Relaxed structures: TaRh2Ga

One point defect at a time was put into TaRh2Ga: Ga vacancy; Rh vacancy; Rh-on-Ta antisite. The perfect cell has 32 atoms. Its lattice was held, and the atoms relaxed.

TaRh2Ga (P4/mmm), relaxed in r2SCAN:
{"group": "P4/mmm", "cell": {"a": 2.883, "c": 6.993}, "sites": [["Ga", "1d", 0.5, 0.5, 0.5], ["Rh", "2g", 0, 0, 0.2718], ["Ta", "1c", 0.5, 0.5, 0]]}

A neutral Rh vacancy in TaRh2Ga (P4/mmm), 32-atom cell, relaxed in r2SCAN (doubtful: the result may have an error that comes from the set-up or the analysis):
{"group": "I4mm", "cell": {"a": 8.154, "c": 13.986}, "sites": [["Ga", "8d", 0, 0.242, 0.2453], ["Ga", "8d", 0, 0.25, 0.7518], ["Rh", "2a", 0, 0, 0.3639], ["Rh", "2a", 0, 0, 0.6406], ["Rh", "2a", 0, 0, 0.8741], ["Rh", "4b", 0, 0.5, 0.1375], ["Rh", "4b", 0, 0.5, 0.3643], ["Rh", "8c", 0.2489, 0.2489, 0.3628], ["Rh", "8c", 0.2496, 0.2496, 0.1346], ["Ta", "8d", 0, 0.2462, 0.5002], ["Ta", "8d", 0, 0.2577, 0.0009]]}
